Tetragonal Ba3Sr3La2In8 from first principles

This crystal was built from Sr3LaIn4 (P4/mmm) by replacing 50% of the Sr by Ba in an ordered pattern.

How was it computed?
Our DFT code relaxed the cell in r2SCAN, with our DFT code's soft PAW datasets, plane waves to 500 eV, Gaussian smearing of 0.1 eV. A copy was also relaxed with the hybrid HSE06 (our DFT code), PBEsol (our DFT code) and the machine-learned potential SevenNet-0.

Computing times, on virtual CPUs of a shared AMD EPYC server
Method | k-points | One run
r2SCAN (our DFT code) | 5×5×5 | 60 s on 2 CPUs
r2SCAN (VASP) | 5×5×5 | not given
PBEsol (our DFT code) | 5×5×5 | 72 s on 1 CPU
MS1 (VASP) | 5×5×5 | not given
r2SCAN+SOC (our DFT code) | 5×5×5 | 51 s on 6 CPUs
HSE06 (our DFT code) | 5×5×5 | 42 s on 16 CPUs
HSEsol (our DFT code) | 5×5×5 | 38 s on 16 CPUs
SevenNet-0 | n/a | under 1 s on 1 CPU
One run is the wall time to compute the 16-atom cell from scratch, at fixed geometry with those k-points, plus any analysis of its bands, orbitals and charges, which differs between methods.

HSE06 tends to make a metal's bands too wide and its moments too large, so a GGA is often nearer to measurement. The density of states is a broadened average over interpolated bands, and can be 20% or more from the value at the Fermi level itself.

What does the calculation predict?
Property | r2SCAN | HSE06 | PBEsol | SevenNet-0
Formation energy (eV/atom) | −0.554 | −0.491 | −0.457 | −0.459
Volume per atom (Å³) | 34.79 | 34.94 | 33.08 | 34.79
Bulk modulus (GPa) | n/a | n/a | 33 | 28
Density of states within 0.4 eV of E_F (states/eV per atom) | 0.60 | 0.51 | 0.69 | n/a
Shear modulus (GPa) | n/a | n/a | 18 | 9
Debye temperature from elasticity (K) | n/a | n/a | 181 | 131

It has no band gap in r2SCAN. It has none in HSE06 or HSEsol either.

What is known of its stability?
At 0 K, PBEsol finds it unstable, with imaginary vibration at the zone centre (down to 29i cm⁻¹).

Where are the atoms?
The crystal is tetragonal (I4/mmm). Its primitive cell in extended XYZ format, in Å:
16
Lattice="-4.0999 4.0999 0 -4.0999 -4.0999 0 4.0999 0 16.5561" pbc="T T T"
Ba 0 0 0
Ba -4.1 0 4.249
Ba 0 0 12.308
Sr -4.1 0 0
Sr 0 0 4.272
Sr -4.1 0 12.284
In -2.05 -2.05 2.111
In -2.05 2.05 2.111
In -2.05 -2.05 14.445
In -2.05 2.05 14.445
In -2.05 -2.05 6.462
In -2.05 2.05 6.462
In -2.05 -2.05 10.094
In -2.05 2.05 10.094
La 0 0 8.211
La -4.1 0 8.346